Tetragonal SrAu2Sn2 from first principles

This crystal was derived from SrAu2Al2 (I4/mmm) by replacing Al by Sn.

Method
r2SCAN: meta-GGA DFT (our DFT code), gave the structure
PBEsol: plane-wave DFT (our DFT code), relaxed for itself

Computing times, on virtual CPUs of a shared AMD EPYC server
Method | k-points | One run
r2SCAN (our DFT code) | 9×9×9 | 43 s on 1 CPU
PBEsol (our DFT code) | 9×9×9 | 36 s on 1 CPU
TPSS (VASP) | 9×9×9 | not given
HSE06 (our DFT code) | 7×7×7 | 2 min on 6 CPUs
One run is the wall time to compute the 5-atom cell from scratch, at fixed geometry with those k-points, plus any analysis of its bands, orbitals and charges, which differs between methods.

The plasma energy is the unscreened one, from the bands' slopes on the Fermi surface, which was sampled on a fine grid of its own, and not on the k-mesh. It is not the plasmon's energy, which is shifted by transitions between bands. Among metals that have been measured, Drude fits to optical data mostly come within 10% of such values for simple and noble metals. They are up to about 40% lower for transition metals and their compounds, and lower still for strongly correlated ones. The mean over directions is a root mean square. Spin-orbit coupling can matter with Au: in tests on metals with 5d elements, it lowered the plasma energy by 5% typically and 17% at most. The resistivity is only the part that phonons cause in a perfect, ordered crystal, by the Boltzmann equation with harmonic phonons and no thermal expansion. In tests, half of 74 compounds measured 1.1 to 2 times r2SCAN's value, or 1.2 to 2.1 times PBEsol's, in part from their defects. A quarter measured more, carbides often several times as much, and a few about a third less than was computed. Spin-orbit coupling is left out, and can matter with Au: in tests with Ta, W, Re, Ir and Pt, leaving it out put the resistivity 4 to 36% low. The mean over directions is the inverse of the mean conductivity, and is near a polycrystal's value.

Properties
Property | r2SCAN | PBEsol
Formation energy (eV/atom) | −0.539 | −0.553
Volume per atom (Å³) | 25.33 | 24.80
Resistivity from phonons at 300 K (mean over directions), in μΩ cm | 19.7 | 17.8
Drude plasma energy (mean over directions), in eV | 6.14 | 6.11

It has no band gap in r2SCAN. It has none in HSE06 either.

Stability
At 0 K, r2SCAN finds no imaginary vibration in a supercell of 135 atoms.

Structure
The crystal is tetragonal, I4/mmm (No. 139), with a = 4.600 Å, c = 11.974 Å. Its sites are Sn 4d (0, 1/2, 1/4); Sr 2a (0, 0, 0); Au 4e (0, 0, 0.3867).